Relaxed structures: Ti2FeIr2PdZn2

In Ti2FeIr2PdZn2, a fraction x of the Zn atoms was replaced by Ga. Every composition used one cell of 16 atoms with 4 of these sites, and the atoms and the lattice relaxed.

Ti2FeIr2PdZn2 (P-4m2), relaxed in r2SCAN:
{"group": "P-4m2", "cell": {"a": 4.233, "c": 6.12}, "sites": [["Fe", "1a", 0, 0, 0], ["Ir", "1b", 0.5, 0.5, 0], ["Ir", "1d", 0, 0, 0.5], ["Pd", "1c", 0.5, 0.5, 0.5], ["Ti", "2g", 0, 0.5, 0.7653], ["Zn", "2g", 0, 0.5, 0.2439]]}

Ti4Fe2Ir4Pd2Zn3Ga (Fmm2), relaxed in PBEsol:
{"group": "Fmm2", "cell": {"a": 8.357, "b": 8.371, "c": 12.393}, "sites": [["Fe", "8d", 0.2493, 0, 0.2497], ["Ga", "4a", 0, 0, 0.1279], ["Ir", "8c", 0, 0.2493, 0.2498], ["Ir", "8d", 0.2491, 0, 0.0007], ["Pd", "8c", 0, 0.2491, 0.4996], ["Ti", "4a", 0, 0, 0.3679], ["Ti", "4a", 0, 0, 0.8675], ["Ti", "8b", 0.25, 0.25, 0.1322], ["Zn", "4a", 0, 0, 0.6282], ["Zn", "8b", 0.25, 0.25, 0.3722]]}

Ti4Fe2Ir4Pd2ZnGa3 (Fmm2), spin-polarized, relaxed in PBEsol:
{"group": "Fmm2", "cell": {"a": 8.153, "b": 8.166, "c": 13.14}, "sites": [["Fe", "8c", 0, 0.2497, 0.2494], ["Ga", "4a", 0, 0, 0.3715], ["Ga", "8b", 0.25, 0.25, 0.1287], ["Ir", "8c", 0, 0.2493, 0.5009], ["Ir", "8d", 0.2497, 0, 0.2498], ["Pd", "8d", 0.249, 0, 0.9996], ["Ti", "4a", 0, 0, 0.1329], ["Ti", "4a", 0, 0, 0.6325], ["Ti", "8b", 0.25, 0.25, 0.3673], ["Zn", "4a", 0, 0, 0.8718]]}

Ti2FeIr2PdGa2 (P-4m2), relaxed in r2SCAN:
{"group": "P-4m2", "cell": {"a": 4.073, "c": 6.7}, "sites": [["Fe", "1a", 0, 0, 0], ["Ga", "2g", 0, 0.5, 0.2412], ["Ir", "1b", 0.5, 0.5, 0], ["Ir", "1d", 0, 0, 0.5], ["Pd", "1c", 0.5, 0.5, 0.5], ["Ti", "2g", 0, 0.5, 0.7655]]}

Ti2FeIr2PdGa2 (P-4m2), relaxed in PBEsol:
{"group": "P-4m2", "cell": {"a": 4.034, "c": 6.733}, "sites": [["Fe", "1a", 0, 0, 0], ["Ga", "2g", 0, 0.5, 0.2422], ["Ir", "1b", 0.5, 0.5, 0], ["Ir", "1d", 0, 0, 0.5], ["Pd", "1c", 0.5, 0.5, 0.5], ["Ti", "2g", 0, 0.5, 0.7661]]}
